Relaxed structures: Ta5W3

In Ta5W3, every Ta atom was replaced by Ti, Nb or Mo. Each began in the structure of Ta5W3, and the atoms and the lattice relaxed within its symmetry.

Ta5W3 (P4/mmm), relaxed in LDA (VASP):
{"group": "P4/mmm", "cell": {"a": 3.2, "c": 12.879}, "sites": [["Ta", "1a", 0, 0, 0], ["Ta", "2g", 0, 0, 0.2451], ["Ta", "2h", 0.5, 0.5, 0.3782], ["W", "1b", 0, 0, 0.5], ["W", "2h", 0.5, 0.5, 0.1248]]}

Ta5W3 (P4/mmm), relaxed in rMS-RPBEl (VASP):
{"group": "P4/mmm", "cell": {"a": 3.23, "c": 12.986}, "sites": [["Ta", "1a", 0, 0, 0], ["Ta", "2g", 0, 0, 0.2446], ["Ta", "2h", 0.5, 0.5, 0.3784], ["W", "1b", 0, 0, 0.5], ["W", "2h", 0.5, 0.5, 0.1248]]}

Ta5W3 (P4/mmm), relaxed in HSE12 (our DFT code):
{"group": "P4/mmm", "cell": {"a": 3.246, "c": 13.019}, "sites": [["Ta", "1a", 0, 0, 0], ["Ta", "2g", 0, 0, 0.2427], ["Ta", "2h", 0.5, 0.5, 0.3798], ["W", "1b", 0, 0, 0.5], ["W", "2h", 0.5, 0.5, 0.125]]}

Ti5W3 (P4/mmm), relaxed in PBEsol (our DFT code):
{"group": "P4/mmm", "cell": {"a": 3.19, "c": 12.531}, "sites": [["Ti", "1a", 0, 0, 0], ["Ti", "2g", 0, 0, 0.2391], ["Ti", "2h", 0.5, 0.5, 0.3832], ["W", "1b", 0, 0, 0.5], ["W", "2h", 0.5, 0.5, 0.1273]]}

Ti5W3 (P4/mmm), relaxed in r2SCAN+SOC (our DFT code):
{"group": "P4/mmm", "cell": {"a": 3.223, "c": 12.617}, "sites": [["Ti", "1a", 0, 0, 0], ["Ti", "2g", 0, 0, 0.2376], ["Ti", "2h", 0.5, 0.5, 0.3836], ["W", "1b", 0, 0, 0.5], ["W", "2h", 0.5, 0.5, 0.1271]]}

Ti5W3 (P4/mmm), relaxed in HSE06 (our DFT code):
{"group": "P4/mmm", "cell": {"a": 3.271, "c": 12.37}, "sites": [["Ti", "1a", 0, 0, 0], ["Ti", "2g", 0, 0, 0.2323], ["Ti", "2h", 0.5, 0.5, 0.384], ["W", "1b", 0, 0, 0.5], ["W", "2h", 0.5, 0.5, 0.1302]]}

Ti5W3 (P4/mmm), relaxed in HSE12 (our DFT code):
{"group": "P4/mmm", "cell": {"a": 3.281, "c": 12.292}, "sites": [["Ti", "1a", 0, 0, 0], ["Ti", "2g", 0, 0, 0.2325], ["Ti", "2h", 0.5, 0.5, 0.3834], ["W", "1b", 0, 0, 0.5], ["W", "2h", 0.5, 0.5, 0.1313]]}

Nb5W3 (P4/mmm), relaxed in LDA (VASP):
{"group": "P4/mmm", "cell": {"a": 3.206, "c": 12.886}, "sites": [["Nb", "1a", 0, 0, 0], ["Nb", "2g", 0, 0, 0.2459], ["Nb", "2h", 0.5, 0.5, 0.3776], ["W", "1b", 0, 0, 0.5], ["W", "2h", 0.5, 0.5, 0.1246]]}

Nb5W3 (P4/mmm), relaxed in rMS-RPBEl (VASP):
{"group": "P4/mmm", "cell": {"a": 3.229, "c": 13.001}, "sites": [["Nb", "1a", 0, 0, 0], ["Nb", "2g", 0, 0, 0.2457], ["Nb", "2h", 0.5, 0.5, 0.3777], ["W", "1b", 0, 0, 0.5], ["W", "2h", 0.5, 0.5, 0.1247]]}

Nb5W3 (P4/mmm), relaxed in HSE06 (our DFT code):
{"group": "P4/mmm", "cell": {"a": 3.229, "c": 13.004}, "sites": [["Nb", "1a", 0, 0, 0], ["Nb", "2g", 0, 0, 0.2447], ["Nb", "2h", 0.5, 0.5, 0.3784], ["W", "1b", 0, 0, 0.5], ["W", "2h", 0.5, 0.5, 0.1251]]}

Nb5W3 (P4/mmm), relaxed in HSE12 (our DFT code):
{"group": "P4/mmm", "cell": {"a": 3.228, "c": 13.005}, "sites": [["Nb", "1a", 0, 0, 0], ["Nb", "2g", 0, 0, 0.2444], ["Nb", "2h", 0.5, 0.5, 0.3787], ["W", "1b", 0, 0, 0.5], ["W", "2h", 0.5, 0.5, 0.1252]]}

Mo5W3 (P4/mmm), relaxed in r2SCAN (our DFT code):
{"group": "P4/mmm", "cell": {"a": 3.157, "c": 12.628}, "sites": [["Mo", "1a", 0, 0, 0], ["Mo", "2g", 0, 0, 0.2501], ["Mo", "2h", 0.5, 0.5, 0.375], ["W", "1b", 0, 0, 0.5], ["W", "2h", 0.5, 0.5, 0.1253]]}

Mo5W3 (P4/mmm), relaxed in PBEsol (our DFT code):
{"group": "P4/mmm", "cell": {"a": 3.14, "c": 12.552}, "sites": [["Mo", "1a", 0, 0, 0], ["Mo", "2g", 0, 0, 0.2502], ["Mo", "2h", 0.5, 0.5, 0.375], ["W", "1b", 0, 0, 0.5], ["W", "2h", 0.5, 0.5, 0.1253]]}

Mo5W3 (P4/mmm), relaxed in r2SCAN+SOC (our DFT code):
{"group": "P4/mmm", "cell": {"a": 3.158, "c": 12.629}, "sites": [["Mo", "1a", 0, 0, 0], ["Mo", "2g", 0, 0, 0.2501], ["Mo", "2h", 0.5, 0.5, 0.375], ["W", "1b", 0, 0, 0.5], ["W", "2h", 0.5, 0.5, 0.1252]]}

Mo5W3 (P4/mmm), relaxed in HSE06 (our DFT code):
{"group": "P4/mmm", "cell": {"a": 3.144, "c": 12.582}, "sites": [["Mo", "1a", 0, 0, 0], ["Mo", "2g", 0, 0, 0.2504], ["Mo", "2h", 0.5, 0.5, 0.3747], ["W", "1b", 0, 0, 0.5], ["W", "2h", 0.5, 0.5, 0.1253]]}

Mo5W3 (P4/mmm), relaxed in HSE12 (our DFT code):
{"group": "P4/mmm", "cell": {"a": 3.141, "c": 12.576}, "sites": [["Mo", "1a", 0, 0, 0], ["Mo", "2g", 0, 0, 0.2505], ["Mo", "2h", 0.5, 0.5, 0.3746], ["W", "1b", 0, 0, 0.5], ["W", "2h", 0.5, 0.5, 0.1253]]}

Mo5W3 (P4/mmm), held on the lattice of Ta5W3, relaxed in r2SCAN (our DFT code):
{"group": "P4/mmm", "cell": {"a": 3.243, "c": 13.016}, "sites": [["Mo", "1a", 0, 0, 0], ["Mo", "2g", 0, 0, 0.2496], ["Mo", "2h", 0.5, 0.5, 0.3753], ["W", "1b", 0, 0, 0.5], ["W", "2h", 0.5, 0.5, 0.1252]]}

Mo5W3 (P4/mmm), held on the lattice of Ta5W3, relaxed in PBEsol (our DFT code):
{"group": "P4/mmm", "cell": {"a": 3.221, "c": 12.948}, "sites": [["Mo", "1a", 0, 0, 0], ["Mo", "2g", 0, 0, 0.2496], ["Mo", "2h", 0.5, 0.5, 0.3753], ["W", "1b", 0, 0, 0.5], ["W", "2h", 0.5, 0.5, 0.1253]]}

Mo5W3 (P4/mmm), held on the lattice of Ta5W3, relaxed in r2SCAN+SOC (our DFT code):
{"group": "P4/mmm", "cell": {"a": 3.242, "c": 13.02}, "sites": [["Mo", "1a", 0, 0, 0], ["Mo", "2g", 0, 0, 0.2497], ["Mo", "2h", 0.5, 0.5, 0.3752], ["W", "1b", 0, 0, 0.5], ["W", "2h", 0.5, 0.5, 0.1252]]}

Mo5W3 (P4/mmm), held on the lattice of Ta5W3, relaxed in HSE06 (our DFT code):
{"group": "P4/mmm", "cell": {"a": 3.246, "c": 13.015}, "sites": [["Mo", "1a", 0, 0, 0], ["Mo", "2g", 0, 0, 0.25], ["Mo", "2h", 0.5, 0.5, 0.3749], ["W", "1b", 0, 0, 0.5], ["W", "2h", 0.5, 0.5, 0.1252]]}

Mo5W3 (P4/mmm), held on the lattice of Ta5W3, relaxed in HSE12 (our DFT code):
{"group": "P4/mmm", "cell": {"a": 3.246, "c": 13.019}, "sites": [["Mo", "1a", 0, 0, 0], ["Mo", "2g", 0, 0, 0.2502], ["Mo", "2h", 0.5, 0.5, 0.3747], ["W", "1b", 0, 0, 0.5], ["W", "2h", 0.5, 0.5, 0.1252]]}
